Relaxed structures: WN

In WN, one W atom in 18 was replaced by Mg or Ru. All runs used one cell of 36 atoms, in which the atoms and the lattice relaxed.

Mg substituting for W in WN (P-6m2), 1 in 18, relaxed in r2SCAN (VASP):
{"group": "R3m", "cell": {"a": 8.587, "c": 17.277}, "sites": [["Mg", "3a", 0, 0, 0.0017], ["N", "9b", 0.2198, 0.1099, 0.7525], ["N", "9b", 0.2207, 0.1103, 0.5783], ["N", "9b", 0.2215, 0.4429, 0.0817], ["N", "9b", 0.222, 0.4439, 0.5838], ["N", "9b", 0.222, 0.444, 0.9179], ["N", "9b", 0.222, 0.4441, 0.7521], ["W", "3a", 0, 0, 0.1652], ["W", "3a", 0, 0, 0.3331], ["W", "3a", 0, 0, 0.4987], ["W", "3a", 0, 0, 0.6693], ["W", "3a", 0, 0, 0.838], ["W", "18c", 0.0004, 0.3328, 0.8331], ["W", "18c", 0.0054, 0.3347, 0.3328]]}

Mg substituting for W in WN (P-6m2), 1 in 18, relaxed in PBEsol (Quantum ESPRESSO):
{"group": "R3m", "cell": {"a": 8.541, "c": 17.166}, "sites": [["Mg", "3a", 0, 0, 0.0012], ["N", "9b", 0.2202, 0.1101, 0.7521], ["N", "9b", 0.2206, 0.1103, 0.5792], ["N", "9b", 0.2215, 0.4431, 0.0818], ["N", "9b", 0.2217, 0.4434, 0.5833], ["N", "9b", 0.2218, 0.4436, 0.9178], ["N", "9b", 0.2219, 0.4437, 0.7522], ["W", "3a", 0, 0, 0.1653], ["W", "3a", 0, 0, 0.3328], ["W", "3a", 0, 0, 0.4987], ["W", "3a", 0, 0, 0.6684], ["W", "3a", 0, 0, 0.8371], ["W", "18c", 0.0001, 0.3328, 0.8332], ["W", "18c", 0.0048, 0.3346, 0.333]]}

Ru substituting for W in WN (P-6m2), 1 in 18, relaxed in r2SCAN (VASP):
{"group": "R3m", "cell": {"a": 8.569, "c": 17.492}, "sites": [["N", "9b", 0.2148, 0.4295, 0.7559], ["N", "9b", 0.2193, 0.4386, 0.5737], ["N", "9b", 0.2199, 0.1099, 0.5842], ["N", "9b", 0.2209, 0.4419, 0.0783], ["N", "9b", 0.2215, 0.1107, 0.25], ["N", "9b", 0.2218, 0.4436, 0.4153], ["Ru", "3a", 0, 0, 0.0243], ["W", "3a", 0, 0, 0.1692], ["W", "3a", 0, 0, 0.3355], ["W", "3a", 0, 0, 0.5036], ["W", "3a", 0, 0, 0.6708], ["W", "3a", 0, 0, 0.8355], ["W", "18c", 0.0015, 0.3295, 0.4966], ["W", "18c", 0.0059, 0.3381, 0.6627]]}

Ru substituting for W in WN (P-6m2), 1 in 18, relaxed in PBEsol (Quantum ESPRESSO):
{"group": "R3m", "cell": {"a": 8.522, "c": 17.349}, "sites": [["N", "9b", 0.2151, 0.4302, 0.7551], ["N", "9b", 0.2193, 0.4385, 0.5745], ["N", "9b", 0.2202, 0.1101, 0.5836], ["N", "9b", 0.2211, 0.4422, 0.0794], ["N", "9b", 0.2214, 0.1107, 0.2498], ["N", "9b", 0.2218, 0.4437, 0.4153], ["Ru", "3a", 0, 0, 0.0227], ["W", "3a", 0, 0, 0.1691], ["W", "3a", 0, 0, 0.3356], ["W", "3a", 0, 0, 0.5029], ["W", "3a", 0, 0, 0.6706], ["W", "3a", 0, 0, 0.8359], ["W", "18c", 0.0014, 0.3303, 0.4967], ["W", "18c", 0.005, 0.3373, 0.6629]]}
